Relaxed structures: BeSiN2

The amount of Se in BeSiN2 was varied, by putting it in place of one Be atom in cells of 64, 32 and 16 atoms. In each cell the atoms and the lattice relaxed.

BeSiN2 (Pna21), relaxed in LDA (GPAW):
{"group": "Pna2_1", "cell": {"a": 4.951, "b": 5.712, "c": 4.653}, "sites": [["Be", "4a", 0.0829, 0.1252, 0], ["N", "4a", 0.0804, 0.6234, 0.3752], ["N", "4a", 0.0831, 0.1267, 0.3775], ["Si", "4a", 0.086, 0.625, 0.9992]]}

Se substituting for Be in BeSiN2 (Pna21), 12.5% Se, relaxed in HSE06 (our DFT code):
32
Lattice="-5.0589 0.0152 -4.7506 5.0471 0.0123 -4.7382 0.0075 -5.8767 4.7613" pbc="T T T"
Be -0.462 -0.741 -7.18
N 2.063 -2.126 -5.353
N -0.637 -0.992 -5.448
N -0.361 -3.623 -5.299
Si -2.202 -0.779 -4.758
Si 2.964 -0.72 -4.752
Be 0.405 -5.096 -4.71
Si 0.442 -2.189 -4.731
N -2.121 -3.702 -2.969
N 2.984 -3.637 -2.969
N -4.662 -2.227 -2.993
N 0.39 -2.191 -2.987
N -2.13 -0.706 -3.01
N 2.914 -0.687 -2.979
N 0.445 -5.068 -2.862
Si 2.152 -5.085 -2.439
Si -0.459 -3.603 -2.372
Be -2.962 -2.196 -2.383
Be 2.079 -2.178 -2.38
Si -2.894 -5.12 -2.286
Be -0.44 -0.77 -2.262
N 2.453 -5.09 -0.731
N -0.617 -3.334 -0.724
N 2.026 -2.208 -0.576
N -2.892 -5.153 -0.548
N -0.401 -0.702 -0.499
Be -2.097 -3.593 -0.027
Be 2.999 -3.645 0.001
Si 0.373 -2.186 -0.013
Se 0.595 -5.512 0.163
N 0.429 -5.112 2.076
Si -0.444 -3.614 2.436

Se substituting for Be in BeSiN2 (Pna21), 12.5% Se, relaxed in PBEsol (our DFT code):
32
Lattice="-5.0663 0.0147 -4.7704 5.0516 0.0092 -4.7548 0.0105 -5.8799 4.7773" pbc="T T T"
Be -0.461 -0.742 -7.216
N -0.639 -0.997 -5.494
N 2.071 -2.142 -5.38
N -0.37 -3.628 -5.311
Si -2.202 -0.778 -4.778
Si 2.961 -0.729 -4.766
Be 0.405 -5.101 -4.729
Si 0.445 -2.184 -4.747
N -2.128 -3.701 -2.987
N 2.984 -3.635 -2.984
N -4.66 -2.225 -3.005
N 0.394 -2.188 -2.994
N -2.126 -0.712 -3.021
N 2.918 -0.695 -2.986
N 0.441 -5.08 -2.885
Si 2.152 -5.092 -2.458
Si -0.46 -3.608 -2.386
Be -2.963 -2.2 -2.396
Be 2.083 -2.181 -2.388
Si -2.899 -5.125 -2.295
Be -0.44 -0.769 -2.27
N 2.45 -5.093 -0.737
N -0.616 -3.35 -0.727
N 2.034 -2.216 -0.583
N -2.898 -5.15 -0.546
N -0.402 -0.701 -0.503
Be -2.103 -3.601 -0.027
Be 3 -3.642 0.004
Si 0.376 -2.192 -0.012
Se 0.601 -5.51 0.16
N 0.427 -5.118 2.106
Si -0.444 -3.612 2.451

Se substituting for Be in BeSiN2 (Pna21), 12.5% Se, relaxed in r2SCAN (our DFT code):
32
Lattice="-5.0669 0.0163 -4.7725 5.051 0.0112 -4.7555 0.0108 -5.89 4.7809" pbc="T T T"
Be -0.466 -0.745 -7.213
N -0.644 -1.003 -5.484
N 2.064 -2.132 -5.373
N -0.365 -3.628 -5.322
Si -2.205 -0.778 -4.78
Si 2.959 -0.723 -4.767
Be 0.403 -5.106 -4.731
Si 0.44 -2.19 -4.75
N -2.122 -3.711 -2.982
N 2.991 -3.649 -2.977
N -4.668 -2.234 -3.011
N 0.389 -2.198 -3.002
N -2.133 -0.705 -3.028
N 2.916 -0.688 -2.992
N 0.447 -5.078 -2.877
Si 2.153 -5.098 -2.45
Si -0.457 -3.611 -2.382
Be -2.966 -2.201 -2.395
Be 2.081 -2.184 -2.389
Si -2.893 -5.13 -2.295
Be -0.439 -0.771 -2.269
N 2.452 -5.105 -0.736
N -0.614 -3.339 -0.734
N -2.889 -5.165 -0.554
N 2.027 -2.209 -0.577
N -0.407 -0.705 -0.499
Be 3.001 -3.653 0.004
Be -2.094 -3.603 -0.03
Si 0.373 -2.192 -0.012
Se 0.593 -5.523 0.171
N 0.436 -5.122 2.108
Si -0.44 -3.622 2.449

Se substituting for Be in BeSiN2 (Pna21), 12.5% Se, relaxed in r2SCAN+D3(BJ)-ATM (our DFT code):
32
Lattice="-5.0551 0.016 -4.7608 5.0395 0.0111 -4.7443 0.0106 -5.8743 4.7692" pbc="T T T"
Be -0.463 -0.742 -7.197
N -0.642 -1 -5.473
N 2.061 -2.128 -5.362
N -0.365 -3.619 -5.307
Si -2.199 -0.776 -4.768
Si 2.953 -0.721 -4.756
Be 0.402 -5.093 -4.719
Si 0.44 -2.183 -4.738
N -2.119 -3.7 -2.976
N 2.982 -3.637 -2.971
N -4.656 -2.227 -3.003
N 0.389 -2.191 -2.993
N -2.126 -0.705 -3.019
N 2.909 -0.687 -2.984
N 0.444 -5.067 -2.871
Si 2.148 -5.084 -2.446
Si -0.457 -3.601 -2.377
Be -2.958 -2.195 -2.39
Be 2.076 -2.178 -2.383
Si -2.888 -5.117 -2.289
Be -0.438 -0.769 -2.263
N 2.447 -5.09 -0.734
N -0.613 -3.333 -0.73
N -2.884 -5.149 -0.55
N 2.024 -2.206 -0.577
N -0.405 -0.702 -0.498
Be -2.091 -3.594 -0.029
Be 2.994 -3.642 0.004
Si 0.372 -2.186 -0.012
Se 0.592 -5.508 0.169
N 0.433 -5.11 2.103
Si -0.44 -3.611 2.443

Se substituting for Be in BeSiN2 (Pna21), 25% Se, relaxed in HSE06 (our DFT code):
16
Lattice="-0.0436 -0.068 4.8676 5.1197 -0.0176 -0.0462 -0.0203 5.9714 -0.0839" pbc="T T T"
Se 0.557 0.475 0.272
N 2.946 2.153 1.67
N 0.363 3.637 1.701
N 2.935 5.188 1.674
N 0.373 0.696 2.189
Be 2.046 3.678 2.323
Si 2.242 0.698 2.401
Si 4.573 2.273 2.363
Be 4.585 5.1 2.396
N 2.607 0.709 4.025
N 4.455 2.564 3.992
N 1.977 3.737 4.145
N 4.535 5.016 4.255
Be 2.989 2.22 4.707
Si 0.36 3.646 4.803
Si 2.815 5.159 4.76

Se substituting for Be in BeSiN2 (Pna21), 25% Se, relaxed in PBEsol (our DFT code):
16
Lattice="-0.0255 -0.0516 4.8786 5.1212 -0.0164 -0.0273 -0.0191 5.9714 -0.064" pbc="T T T"
Se 0.604 0.466 0.229
N 2.957 2.177 1.7
N 0.374 3.662 1.725
N 2.953 5.198 1.713
N 0.392 0.726 2.224
Si 2.234 0.716 2.409
Si 4.594 2.285 2.403
Be 2.066 3.69 2.351
Be 4.607 5.115 2.425
N 2.579 0.728 4.066
N 4.469 2.549 4.054
N 2.001 3.725 4.173
N 4.533 5.011 4.233
Be 2.989 2.253 4.756
Si 0.373 3.667 4.83
Si 2.836 5.155 4.804

Se substituting for Be in BeSiN2 (Pna21), 25% Se, relaxed in r2SCAN (our DFT code):
16
Lattice="-0.0329 -0.061 4.8805 5.125 -0.0119 -0.0349 -0.0138 5.9965 -0.0752" pbc="T T T"
Se 0.566 0.462 0.257
N 2.966 2.173 1.693
N 0.371 3.658 1.708
N 2.95 5.228 1.693
N 0.394 0.718 2.214
Be 2.059 3.704 2.341
Si 2.25 0.717 2.415
Si 4.597 2.294 2.386
Be 4.602 5.133 2.416
N 4.477 2.576 4.022
N 2.606 0.724 4.052
N 1.991 3.758 4.168
N 4.534 5.026 4.254
Be 3.006 2.241 4.736
Si 0.369 3.668 4.82
Si 2.826 5.186 4.789

Se substituting for Be in BeSiN2 (Pna21), 25% Se, relaxed in LDA (GPAW):
16
Lattice="-0.027 -0.0505 4.857 5.0968 -0.0182 -0.0289 -0.0212 5.9323 -0.0629" pbc="T T T"
Se 0.61 0.47 0.222
N 2.937 2.164 1.69
N 0.371 3.642 1.721
N 2.938 5.159 1.707
N 0.384 0.72 2.214
Be 2.057 3.664 2.34
Si 2.216 0.709 2.395
Si 4.568 2.267 2.391
Be 4.585 5.082 2.413
N 2.559 0.722 4.048
N 4.44 2.53 4.037
N 1.991 3.696 4.154
N 4.515 4.983 4.21
Be 2.966 2.241 4.737
Si 0.371 3.642 4.812
Si 2.827 5.118 4.783

Se substituting for Be in BeSiN2 (Pna21), 25% Se, relaxed in r2SCAN+D3(BJ)-ATM (our DFT code):
16
Lattice="-0.033 -0.0607 4.8707 5.1122 -0.012 -0.0351 -0.0139 5.9749 -0.0749" pbc="T T T"
Se 0.57 0.464 0.256
N 2.955 2.167 1.687
N 0.371 3.647 1.706
N 2.944 5.205 1.691
N 0.39 0.713 2.212
Be 2.056 3.689 2.335
Si 2.241 0.714 2.409
Si 4.583 2.285 2.381
Be 4.592 5.114 2.411
N 2.597 0.723 4.043
N 4.463 2.565 4.015
N 1.988 3.74 4.159
N 4.525 5.011 4.243
Be 2.994 2.237 4.727
Si 0.369 3.655 4.811
Si 2.82 5.167 4.78
